Monoclinic PtPdV6Si4 from first principles

This crystal was modelled from PtPdNi6Si4 (Pm; itself made from Ni2Si by substitution) by replacing Ni by V.

Method
Structure relaxed by r2SCAN in our DFT code. Also run on that structure: the hybrid HSE06 (our DFT code). Relaxed separately: PBEsol (our DFT code) and the machine-learned potential PET-OMat-S.

Computing times, on virtual CPUs of a shared AMD EPYC server
Method | k-points | One run
r2SCAN (our DFT code) | 6×8×4 | 2.3 min on 1 CPU
r2SCAN (VASP) | 6×8×4 | not given
PBEsol (our DFT code) | 6×8×4 | 80 s on 1 CPU
r2SCAN+rVV10 (our DFT code) | 6×8×4 | 1.9 min on 1 CPU
HSE06 (our DFT code) | 6×8×4 | 3.5 min on 6 CPUs
PET-OMat-S | n/a | under 1 s on 1 CPU
One run is the wall time to compute the 12-atom cell from scratch, at fixed geometry with those k-points, plus any analysis of its bands, orbitals and charges, which differs between methods.

HSE06 tends to make a metal's bands too wide and its moments too large, so a GGA is often nearer to measurement. The density of states is a broadened average over interpolated bands, and can be 20% or more from the value at the Fermi level itself.

Structure
The crystal is monoclinic (Pm). Its primitive cell in extended XYZ format, in Å:
12
Lattice="5.2433 0 0.228 0 4.0385 0 0.3126 0 7.5929" pbc="T T T"
Si 1.645 2.019 2.952
Si 3.655 0 1.092
Si 1.364 0 6.659
Si 4.439 2.019 4.946
V 0.882 0 1.548
V 4.565 2.019 2.41
V 2.132 2.019 0.437
V 5.107 2.019 7.56
V 3.931 0 6.207
V 0.477 0 4.23
Pd 3.091 0 3.513
Pt 2.048 2.019 5.372

Properties
Method | Formation energy (eV/atom) | Volume per atom (Å³) | Density of states within 0.4 eV of E_F (states/eV per atom)
r2SCAN | −0.453 | 13.37 | 0.66
HSE06 | n/a | n/a | 0.43
PBEsol | −0.484 | 13.16 | 0.75
PET-OMat-S | −0.441 | 13.63 | n/a

It has no band gap in r2SCAN, and the states at the Fermi level are mainly V d. It has none in HSE06 either.